Magnetic moments of TlNiZrF7 (Cmcm)

The starting structure is that of TlMnZrF7 (Cmcm), with Mn replaced by Ni.

VASP relaxed the atoms and the lattice in PBE+U, with PBE PAW potentials (F, Ni_pv, Zr_sv, Tl_d), a 520 eV cutoff, Gaussian smearing of 0.05 eV, U = 6.2 eV on Ni d and 4×4×3 k-points along the computed cell's own vectors. r2SCAN was run once at that geometry, with no U, from the same starting spins. The spins are collinear and spin–orbit coupling is left out, so no moment has an orbital part. An atom's moment is the part within a sphere round it, so the atoms' moments needn't add up to the cell's. In a test, such moments on V to Ni lay typically 0.2 to 0.4 μB from measured ordered moments. In a test, a search of spin orders like the one below ended with antiparallel spins for three in four known antiferromagnets, and with parallel ones for seven in eight ferromagnets.

Computing times, on virtual CPUs of a shared Intel Xeon server
Method | k-points | Work | Runs | Total CPU time
PBE+U (VASP) | 4×4×3 | 1 cell of 20 atoms, relaxed | 4 | 93 min
r2SCAN (VASP) | 4×4×3 | 1 cell of 20 atoms, fixed geometry | 1 | 64 min
A total includes any relaxation, mostly from another method's geometry, and further runs for band edges, spin states, other properties or references, whose cells and meshes can differ.

A machine-learned potential finds that the relaxed structure, once disturbed, distorts and gains about 21 meV per atom or more. The PBE+U formation energy is against the pure elements, each relaxed by the same method but with no U on Ni. It includes the fitted corrections of Wang et al. (2021) that the Materials Project uses: −0.462 eV for each F and −2.541 eV for each Ni. In a test on known compounds, such values lay typically 0.05 eV per atom from measured enthalpies, and over 0.18 in one case of ten. It doesn't show whether the crystal is stable against other compounds.

The crystal is orthorhombic, Cmcm (No. 63), with a = 6.569 Å, b = 11.367 Å, c = 8.106 Å. These and the sites are of the conventional cell, and the computed one has 20 atoms.

Element | Site | Position | Spin moment in PBE+U (μB) | Spin moment in r2SCAN (μB)
F | 8g | 0.3026, 0.1362, 1/4 | 0.00 | 0.01
F | 8f | 0, 0.1896, 0.5023 | 0.02 | 0.03
F | 8g | 0.1892, 0.3381, 1/4 | 0.02 | 0.03
F | 4c | 0, 0.0006, 1/4 | 0.02 | 0.03
Ni | 4c | 0, 0.1775, 3/4 | 1.86 | 1.79
Zr | 4c | 0, 0.1840, 1/4 | 0.01 | 0.01
Tl | 4b | 0, 1/2, 0 | 0.00 | 0.00

Net spin moment of the 20-atom cell: PBE+U gives 4.00 μB, r2SCAN gives 4.00 μB
Formation energy: PBE+U gives −3.177 eV/atom
Volume: PBE+U gives 15.13 Å³ per atom

In PBE+U the state given has parallel spins, and a gap at the computed k-points. Its spins started with sizes of 3 μB on Ni. The crystal was first relaxed from a start with parallel spins, and one other pattern of signs was then tried at that geometry. The first state is the one given. The other had antiparallel spins that cancel, and lay within 1 meV per atom of Ni of it, above or below. So small a difference leaves the true order open. The relaxation kept the symmetry of the atoms and their starting spins. Any distortions of under 0.02 Å were then averaged out.